Relaxed structures: In2Si2O7

In In2Si2O7, one In atom in 8 was replaced by Y or Rh. All runs used one cell of 44 atoms, in which the atoms and the lattice relaxed.

Y substituting for In in In2Si2O7 (C2/m), 1 in 8, relaxed in HSE06:
{"group": "C2", "cell": {"a": 12.683, "b": 8.676, "c": 10.283, "beta": 109.93}, "sites": [["In", "2a", 0, 0.4421, 0], ["In", "2b", 0, 0.5578, 0.5], ["In", "2b", 0, 0.9406, 0.5], ["In", "4c", 0.2462, 0.4391, 0.7466], ["In", "4c", 0.2491, 0.057, 0.7494], ["O", "4c", 0.0134, 0.7477, 0.3735], ["O", "4c", 0.0177, 0.2527, 0.8737], ["O", "4c", 0.0613, 0.094, 0.6713], ["O", "4c", 0.0617, 0.4037, 0.6685], ["O", "4c", 0.0622, 0.5932, 0.172], ["O", "4c", 0.0723, 0.9026, 0.1818], ["O", "4c", 0.1192, 0.7672, 0.8815], ["O", "4c", 0.1257, 0.2503, 0.3713], ["O", "4c", 0.1864, 0.9032, 0.5783], ["O", "4c", 0.1864, 0.5933, 0.5776], ["O", "4c", 0.1885, 0.4057, 0.0795], ["O", "4c", 0.1959, 0.098, 0.0854], ["O", "4c", 0.2342, 0.2486, 0.8762], ["O", "4c", 0.2372, 0.7457, 0.3789], ["Si", "4c", 0.0072, 0.2503, 0.712], ["Si", "4c", 0.0113, 0.7503, 0.215], ["Si", "4c", 0.2425, 0.7481, 0.5389], ["Si", "4c", 0.2466, 0.2528, 0.0392], ["Y", "2a", 0, 0.0528, 0]]}

Y substituting for In in In2Si2O7 (C2/m), 1 in 8, relaxed in PBEsol:
{"group": "C2", "cell": {"a": 12.672, "b": 8.677, "c": 10.323, "beta": 110.01}, "sites": [["In", "2a", 0, 0.4426, 0], ["In", "2b", 0, 0.5569, 0.5], ["In", "2b", 0, 0.9414, 0.5], ["In", "4c", 0.2459, 0.4399, 0.7466], ["In", "4c", 0.2492, 0.0561, 0.7494], ["O", "4c", 0.0135, 0.7478, 0.3743], ["O", "4c", 0.0184, 0.2515, 0.8755], ["O", "4c", 0.0619, 0.405, 0.67], ["O", "4c", 0.0619, 0.0924, 0.6726], ["O", "4c", 0.0628, 0.592, 0.1732], ["O", "4c", 0.0728, 0.9045, 0.1826], ["O", "4c", 0.119, 0.7685, 0.8826], ["O", "4c", 0.1258, 0.2499, 0.3705], ["O", "4c", 0.1856, 0.5916, 0.5759], ["O", "4c", 0.1858, 0.9045, 0.577], ["O", "4c", 0.1878, 0.4073, 0.0779], ["O", "4c", 0.195, 0.0971, 0.0844], ["O", "4c", 0.2331, 0.2485, 0.8747], ["O", "4c", 0.2367, 0.7458, 0.3777], ["Si", "4c", 0.0079, 0.2499, 0.7136], ["Si", "4c", 0.012, 0.7507, 0.2159], ["Si", "4c", 0.242, 0.748, 0.5379], ["Si", "4c", 0.246, 0.2528, 0.0381], ["Y", "2a", 0, 0.0515, 0]]}

Y substituting for In in In2Si2O7 (C2/m), 1 in 8, relaxed in r2SCAN:
{"group": "C2", "cell": {"a": 12.671, "b": 8.664, "c": 10.298, "beta": 109.71}, "sites": [["In", "2a", 0, 0.4425, 0], ["In", "2b", 0, 0.5569, 0.5], ["In", "2b", 0, 0.9411, 0.5], ["In", "4c", 0.2455, 0.4396, 0.7462], ["In", "4c", 0.2492, 0.0562, 0.7494], ["O", "4c", 0.0122, 0.7475, 0.373], ["O", "4c", 0.0175, 0.252, 0.8741], ["O", "4c", 0.0614, 0.4037, 0.6693], ["O", "4c", 0.0614, 0.0932, 0.6722], ["O", "4c", 0.0622, 0.5932, 0.1726], ["O", "4c", 0.0734, 0.9036, 0.1838], ["O", "4c", 0.1186, 0.7702, 0.8829], ["O", "4c", 0.126, 0.2495, 0.3705], ["O", "4c", 0.1858, 0.5924, 0.5761], ["O", "4c", 0.1862, 0.9033, 0.5773], ["O", "4c", 0.1882, 0.4063, 0.0784], ["O", "4c", 0.1967, 0.0981, 0.0855], ["O", "4c", 0.2343, 0.2484, 0.876], ["O", "4c", 0.238, 0.7454, 0.3791], ["Si", "4c", 0.0069, 0.2497, 0.7128], ["Si", "4c", 0.0112, 0.7509, 0.2154], ["Si", "4c", 0.2427, 0.7477, 0.5385], ["Si", "4c", 0.2471, 0.2532, 0.0387], ["Y", "2a", 0, 0.0507, 0]]}

Y substituting for In in In2Si2O7 (C2/m), 1 in 8, relaxed in r2SCAN+D3(BJ)-ATM:
{"group": "C2", "cell": {"a": 12.642, "b": 8.641, "c": 10.288, "beta": 109.69}, "sites": [["In", "2a", 0, 0.4427, 0], ["In", "2b", 0, 0.5565, 0.5], ["In", "2b", 0, 0.9413, 0.5], ["In", "4c", 0.2453, 0.4399, 0.746], ["In", "4c", 0.2492, 0.0557, 0.7494], ["O", "4c", 0.0118, 0.7475, 0.373], ["O", "4c", 0.0175, 0.2517, 0.8745], ["O", "4c", 0.0613, 0.4039, 0.6697], ["O", "4c", 0.0615, 0.0928, 0.6725], ["O", "4c", 0.0622, 0.5931, 0.1729], ["O", "4c", 0.0738, 0.9042, 0.1846], ["O", "4c", 0.1184, 0.7714, 0.8836], ["O", "4c", 0.1261, 0.2491, 0.3701], ["O", "4c", 0.1856, 0.5919, 0.5755], ["O", "4c", 0.1861, 0.9035, 0.577], ["O", "4c", 0.188, 0.4068, 0.078], ["O", "4c", 0.197, 0.098, 0.0855], ["O", "4c", 0.2342, 0.2484, 0.8757], ["O", "4c", 0.2382, 0.7453, 0.3791], ["Si", "4c", 0.0069, 0.2494, 0.7132], ["Si", "4c", 0.0113, 0.7512, 0.2156], ["Si", "4c", 0.2426, 0.7476, 0.5383], ["Si", "4c", 0.247, 0.2534, 0.0384], ["Y", "2a", 0, 0.05, 0]]}

Rh substituting for In in In2Si2O7 (C2/m), 1 in 8, relaxed in HSE06:
{"group": "C2", "cell": {"a": 12.589, "b": 8.599, "c": 10.221, "beta": 110.29}, "sites": [["In", "2a", 0, 0.4464, 0], ["In", "2b", 0, 0.557, 0.5], ["In", "2b", 0, 0.9428, 0.5], ["In", "4c", 0.2436, 0.9439, 0.2459], ["In", "4c", 0.249, 0.5594, 0.2497], ["O", "4c", 0.007, 0.2497, 0.8723], ["O", "4c", 0.0155, 0.7515, 0.3737], ["O", "4c", 0.0483, 0.9115, 0.1627], ["O", "4c", 0.0628, 0.5991, 0.1699], ["O", "4c", 0.0638, 0.4067, 0.6754], ["O", "4c", 0.0646, 0.0945, 0.6725], ["O", "4c", 0.1241, 0.248, 0.3824], ["O", "4c", 0.1327, 0.7269, 0.8689], ["O", "4c", 0.1738, 0.0903, 0.0694], ["O", "4c", 0.1865, 0.4052, 0.0779], ["O", "4c", 0.1885, 0.5945, 0.5797], ["O", "4c", 0.1886, 0.9069, 0.5789], ["O", "4c", 0.2304, 0.7534, 0.3722], ["O", "4c", 0.2329, 0.2512, 0.8761], ["Rh", "2a", 0, 0.0732, 0], ["Si", "4c", 0.0018, 0.7515, 0.2092], ["Si", "4c", 0.0078, 0.2491, 0.7125], ["Si", "4c", 0.2366, 0.2461, 0.0359], ["Si", "4c", 0.2416, 0.7508, 0.5355]]}

Rh substituting for In in In2Si2O7 (C2/m), 1 in 8, relaxed in PBEsol:
{"group": "C2", "cell": {"a": 12.575, "b": 8.605, "c": 10.261, "beta": 110.34}, "sites": [["In", "2a", 0, 0.4476, 0], ["In", "2b", 0, 0.5563, 0.5], ["In", "2b", 0, 0.9438, 0.5], ["In", "4c", 0.2438, 0.945, 0.2458], ["In", "4c", 0.2489, 0.5586, 0.2496], ["O", "4c", 0.006, 0.2496, 0.873], ["O", "4c", 0.0162, 0.752, 0.3748], ["O", "4c", 0.0484, 0.9132, 0.1627], ["O", "4c", 0.0633, 0.598, 0.1711], ["O", "4c", 0.0644, 0.4082, 0.6771], ["O", "4c", 0.0652, 0.0927, 0.6741], ["O", "4c", 0.1239, 0.2473, 0.3842], ["O", "4c", 0.1329, 0.7256, 0.8687], ["O", "4c", 0.1731, 0.0887, 0.0678], ["O", "4c", 0.1861, 0.4069, 0.0763], ["O", "4c", 0.1877, 0.5932, 0.578], ["O", "4c", 0.1883, 0.9084, 0.5777], ["O", "4c", 0.2292, 0.7537, 0.3703], ["O", "4c", 0.2315, 0.2511, 0.8746], ["Rh", "2a", 0, 0.0725, 0], ["Si", "4c", 0.0023, 0.752, 0.2099], ["Si", "4c", 0.0084, 0.2489, 0.7136], ["Si", "4c", 0.2358, 0.2461, 0.0348], ["Si", "4c", 0.2408, 0.7508, 0.5339]]}

Rh substituting for In in In2Si2O7 (C2/m), 1 in 8, relaxed in r2SCAN:
{"group": "C2", "cell": {"a": 12.584, "b": 8.594, "c": 10.238, "beta": 110.05}, "sites": [["In", "2a", 0, 0.4472, 0], ["In", "2b", 0, 0.5564, 0.5], ["In", "2b", 0, 0.9434, 0.5], ["In", "4c", 0.2437, 0.9445, 0.2461], ["In", "4c", 0.249, 0.5586, 0.2496], ["O", "4c", 0.0063, 0.2506, 0.8718], ["O", "4c", 0.0151, 0.7515, 0.3738], ["O", "4c", 0.0493, 0.9115, 0.1642], ["O", "4c", 0.063, 0.5985, 0.171], ["O", "4c", 0.064, 0.407, 0.6762], ["O", "4c", 0.0648, 0.094, 0.6735], ["O", "4c", 0.124, 0.2476, 0.3831], ["O", "4c", 0.1324, 0.7274, 0.8689], ["O", "4c", 0.1745, 0.0901, 0.0688], ["O", "4c", 0.1865, 0.4058, 0.0769], ["O", "4c", 0.1883, 0.594, 0.5787], ["O", "4c", 0.1885, 0.9071, 0.5782], ["O", "4c", 0.2306, 0.7532, 0.3721], ["O", "4c", 0.2335, 0.2512, 0.8761], ["Rh", "2a", 0, 0.0726, 0], ["Si", "4c", 0.0019, 0.7514, 0.2099], ["Si", "4c", 0.0075, 0.2491, 0.7126], ["Si", "4c", 0.2372, 0.2465, 0.0355], ["Si", "4c", 0.2418, 0.7506, 0.535]]}

Rh substituting for In in In2Si2O7 (C2/m), 1 in 8, relaxed in r2SCAN+D3(BJ)-ATM:
{"group": "C2", "cell": {"a": 12.559, "b": 8.572, "c": 10.228, "beta": 110.04}, "sites": [["In", "2a", 0, 0.4475, 0], ["In", "2b", 0, 0.5561, 0.5], ["In", "2b", 0, 0.9438, 0.5], ["In", "4c", 0.2437, 0.945, 0.246], ["In", "4c", 0.249, 0.5583, 0.2496], ["O", "4c", 0.0059, 0.2506, 0.8718], ["O", "4c", 0.0151, 0.7515, 0.374], ["O", "4c", 0.0493, 0.9118, 0.1644], ["O", "4c", 0.0631, 0.5981, 0.1713], ["O", "4c", 0.0642, 0.4074, 0.6765], ["O", "4c", 0.065, 0.0936, 0.6738], ["O", "4c", 0.1239, 0.2477, 0.3836], ["O", "4c", 0.1324, 0.727, 0.8687], ["O", "4c", 0.1745, 0.0897, 0.0683], ["O", "4c", 0.1864, 0.406, 0.0765], ["O", "4c", 0.1882, 0.5938, 0.5784], ["O", "4c", 0.1885, 0.9074, 0.5779], ["O", "4c", 0.2305, 0.7533, 0.3718], ["O", "4c", 0.2336, 0.2512, 0.876], ["Rh", "2a", 0, 0.0724, 0], ["Si", "4c", 0.002, 0.7513, 0.2102], ["Si", "4c", 0.0076, 0.2491, 0.7127], ["Si", "4c", 0.2371, 0.2464, 0.0353], ["Si", "4c", 0.2417, 0.7507, 0.5346]]}
